Computed properties of IrRhCuSi (F-43m)

The starting structure is a calculated one from the Alexandria database (agm001305360).

Method
The geometry is from r2SCAN (our DFT code, 500 eV cutoff) under symmetry constraints. Values from the hybrid HSE06 (our DFT code) follow a separate relaxation.

Computing times, on virtual CPUs of a shared AMD EPYC server
Method | k-points | One run
r2SCAN (our DFT code) | 12×12×12 | 29 s on 1 CPU
r2SCAN (VASP) | 12×12×12 | not given
r2SCAN+SOC (our DFT code) | 12×12×12 | 46 s on 1 CPU
r2SCAN-L (VASP) | 12×12×12 | not given
HSE06 (our DFT code) | 10×10×10 | 26 s on 6 CPUs
RPA@r2SCAN (VASP) | n/a | not given
One run is the wall time to compute the 4-atom cell from scratch, at fixed geometry with those k-points, plus any analysis of its bands, orbitals and charges, which differs between methods. The RPA's time for a cell covers about twenty starts of its program, on the primitive cell and several k-meshes, which count as one run.

The plasma energy is the unscreened one, from the bands' slopes on the Fermi surface, which was sampled on a fine grid of its own, and not on the k-mesh. It is not the plasmon's energy, which is shifted by transitions between bands. Among metals that have been measured, Drude fits to optical data mostly come within 10% of such values for simple and noble metals. They are up to about 40% lower for transition metals and their compounds, and lower still for strongly correlated ones. Spin-orbit coupling can matter with Ir: in tests on metals with 5d elements, it lowered the plasma energy by 5% typically and 17% at most. The product ρλ of resistivity and mean free path follows from the Fermi surface alone, which was sampled on a fine grid of its own, and not on the k-mesh. It assumes one mean free path λ for all electrons, and gives neither ρ nor λ by itself. The smaller it is, the less resistivity a thin film's or wire's surfaces add. As a guide to real films it is rough: among metals that have been measured, fits to resistivity against thickness match it for some, and are larger for most, at times tenfold. Spin-orbit coupling can matter with Ir: in tests on W and Pt, it raised ρλ by 10 to 25%. HSE06 tends to make a metal's bands too wide and its moments too large, so a GGA is often nearer to measurement.

Structure
The crystal is cubic (F-43m). Its primitive cell in extended XYZ format, in Å:
4
Lattice="0 2.9299 2.9299 2.9299 0 2.9299 2.9299 2.9299 0" pbc="T T T"
Si 1.465 1.465 1.465
Cu 4.395 4.395 4.395
Rh 0 0 0
Ir 2.93 2.93 2.93

Properties
Formation energy (eV/atom): r2SCAN gives −0.473, HSE06 gives −0.595
Volume per atom (Å³): r2SCAN gives 12.58, HSE06 gives 12.50
Drude plasma energy (mean over directions), in eV: r2SCAN gives 5.86
Resistivity times mean free path, ρλ (mean over directions), in 10⁻¹⁶ Ω m²: r2SCAN gives 11.19

It has no band gap in r2SCAN, and the states at the Fermi level are mainly Rh d and Ir d. It has none in HSE06 either.

Stability
At 0 K, PBEsol in our DFT code finds no imaginary vibration in a supercell of 256 atoms. The RPA's numerical error is about 5 meV per atom in a crystal with a clear gap and 15 in one without, or at times three times that, so it doesn't resolve smaller differences. In RPA@r2SCAN (VASP), at the r2SCAN geometry, this crystal's formation energy from the elements is −0.438 eV/atom.